Monoclinic CsNiSnO4 from first principles

The starting structure is that of KAlSiO4 (P63), with Al replaced by Ni, K replaced by Cs, and Si replaced by Sn.

VASP relaxed the atoms and the lattice in PBE+U, with PBE PAW potentials (O, Ni_pv, Sn_d, Cs_sv), a 520 eV cutoff, Gaussian smearing of 0.05 eV, U = 6.2 eV on Ni d and 4×2×2 k-points along the computed cell's own vectors. r2SCAN was run once at that geometry, with no U, from the same starting spins. The spins are collinear and spin–orbit coupling is left out, so no moment has an orbital part. An atom's moment is the part within a sphere round it, so the atoms' moments needn't add up to the cell's. In a test, such moments on V to Ni lay typically 0.2 to 0.4 μB from measured ordered moments. In a test, a search of spin orders like the one below ended with antiparallel spins for three in four known antiferromagnets, and with parallel ones for seven in eight ferromagnets.

Computing times, on virtual CPUs of a shared server
Method | k-points | Work | Runs | Total CPU time
PBE+U (VASP) | 4×2×2 | 1 cell of 28 atoms, relaxed | 16 | 13 h
r2SCAN (VASP) | 4×2×2 | 1 cell of 28 atoms, fixed geometry | 1 | 2 h
A total includes any relaxation, mostly from another method's geometry, and further runs for band edges, spin states, other properties or references, whose cells and meshes can differ.

The relaxed crystal lies within 0.1 Å of the higher symmetry P63. In a test of crystals so near a higher symmetry, about one in twenty had stopped over 1 meV per atom short of its minimum. The PBE+U formation energy is against the pure elements, each relaxed by the same method but with no U on Ni. It includes the fitted corrections of Wang et al. (2021) that the Materials Project uses: −0.687 eV for each O and −2.541 eV for each Ni. In a test on known compounds, such values lay typically 0.05 eV per atom from measured enthalpies, and over 0.18 in one case of ten. It doesn't show whether the crystal is stable against other compounds.

Property | Method and value
Net spin moment of the 28-atom cell | PBE+U gives 0.00 μB, r2SCAN gives 0.00 μB
Formation energy | PBE+U gives −1.501 eV/atom
Volume | PBE+U gives 20.07 Å³ per atom

In PBE+U the state given has antiparallel spins that cancel, and a gap at the computed k-points. Its spins started with sizes of 3 μB on Ni. The cell was doubled to hold this order. The crystal was first relaxed from a start with parallel spins, and two other patterns of signs were then tried at that geometry. The lower lay 12 meV per atom of Ni below the first state, so it was relaxed in its turn and is the one given. The first had parallel spins, with a net moment of 12.00 μB for this cell. An order that wasn't tried may lie lower. The relaxation kept the symmetry of the atoms and their starting spins. Any distortions of under 0.02 Å were then averaged out. The crystal started in the space group P63 and ended in P21. That change may belong to this one state at 0 K, and need not be seen in a sample.

The crystal is monoclinic (P21). Its 28-atom cell in fractional coordinates:
a, b, c = 5.736, 9.866, 9.932 Å; α, β, γ = 90°, 90.08°, 90°
O 0.3045 0.0086 0.6773
O 0.1357 0.5072 0.4929
O 0.6697 0.5088 0.6874
O 0.8303 0.0088 0.8126
O 0.3643 0.0072 0.0071
O 0.1955 0.5086 0.8227
O 0.501 0.2614 0.8323
O 0.999 0.7614 0.6677
O 0.8045 0.0086 0.1773
O 0.6357 0.5072 0.9929
O 0.1697 0.5088 0.1874
O 0.3303 0.0088 0.3126
O 0.8643 0.0072 0.5071
O 0.6955 0.5086 0.3227
O 0.001 0.2614 0.3323
O 0.499 0.7614 0.1677
Ni 0.9997 0.9457 0.6659
Ni 0.5003 0.4457 0.8341
Ni 0.4997 0.9457 0.1659
Ni 0.0003 0.4457 0.3341
Sn 0.4999 0.0613 0.8326
Sn 0.0001 0.5613 0.6674
Sn 0.9999 0.0613 0.3326
Sn 0.5001 0.5613 0.1674
Cs 0.0006 0.2665 0.0001
Cs 0.9994 0.7665 0.9999
Cs 0.5006 0.2665 0.5001
Cs 0.4994 0.7665 0.4999

Spin moments in μB, in the same order of atoms:
PBE+U: 0.13 0.15 −0.15 0.15 −0.15 −0.13 −0.16 0.16 −0.13 −0.15 0.15 −0.15 0.15 0.13 0.16 −0.16 2.10 −2.10 −2.10 2.10 −0.02 0.02 0.02 −0.02 0.00 0.00 0.00 0.00
r2SCAN: 0.16 0.18 −0.18 0.18 −0.18 −0.16 −0.18 0.18 −0.16 −0.18 0.18 −0.18 0.18 0.16 0.18 −0.18 1.95 −1.95 −1.95 1.95 −0.02 0.02 0.02 −0.02 0.00 0.00 0.00 0.00